Ti3MoCo2Ge3 (Amm2)

Ti3MoCo2Ge3 was modelled from Ti3MoCo2Si3 (Amm2; itself made from TiCoSi by substitution) by replacing Si by Ge.

Method
Our DFT code relaxed the cell in r2SCAN, with our DFT code's soft PAW datasets, plane waves to 500 eV, Gaussian smearing of 0.1 eV. That geometry also served for the hybrid HSE06 (our DFT code). A copy was also relaxed with PBEsol (our DFT code) and the machine-learned potential SevenNet-0.

Computing times, on virtual CPUs of a shared Intel Xeon server
Method | k-points | One run
r2SCAN (our DFT code) | 10×6×6 | 3 min on 1 CPU
r2SCAN (VASP) | 10×6×6 | not given
PBEsol (our DFT code) | 10×6×6 | 95 s on 1 CPU
r2SCAN+rVV10 (our DFT code) | 10×6×6 | 89 s on 1 CPU
HSE06 (our DFT code) | 10×6×6 | 2.1 min on 8 CPUs
SevenNet-0 | n/a | under 1 s on 1 CPU
One run is the wall time to compute the 9-atom cell from scratch, at fixed geometry with those k-points, plus any analysis of its bands, orbitals and charges, which differs between methods.

A machine-learned potential finds that this structure, once disturbed, distorts and gains at least 12 meV per atom. The properties listed below are for a state with no moment on Co. HSE06 tends to make a metal's bands too wide and its moments too large, so a GGA is often nearer to measurement. The density of states is a broadened average over interpolated bands, and can be 20% or more from the value at the Fermi level itself.

Structure
data_Ti3MoCo2Ge3
_symmetry_space_group_name_H-M 'Amm2'
_symmetry_Int_Tables_number 38
_cell_length_a 3.515
_cell_length_b 10.952
_cell_length_c 6.645
_cell_angle_alpha 90
_cell_angle_beta 90
_cell_angle_gamma 90
loop_
_atom_site_label
_atom_site_fract_x
_atom_site_fract_y
_atom_site_fract_z
Ge1 0 0.1737 0.486
Ge2 0.5 0 0.0318
Ti1 0.5 0.3 0.2811
Ti2 0.5 0 0.4185
Co1 0 0.1257 0.1291
Mo1 0 0 0.7572

Stability
At 0 K, SevenNet-0 finds it unstable, with imaginary vibration in a supercell of 72 atoms (down to 56i cm⁻¹).

Properties
Property | r2SCAN | HSE06 | PBEsol | SevenNet-0
Formation energy (eV/atom) | −0.534 | n/a | −0.624 | −0.617
Volume per atom (Å³) | 14.21 | n/a | 13.97 | 14.52
Bulk modulus (GPa) | n/a | n/a | n/a | 158
Density of states within 0.4 eV of E_F (states/eV per atom) | 0.57 | 0.37 | 0.61 | n/a

It has no band gap in r2SCAN, and the states at the Fermi level are mainly Ti d and Co d. It has none in HSE06 either.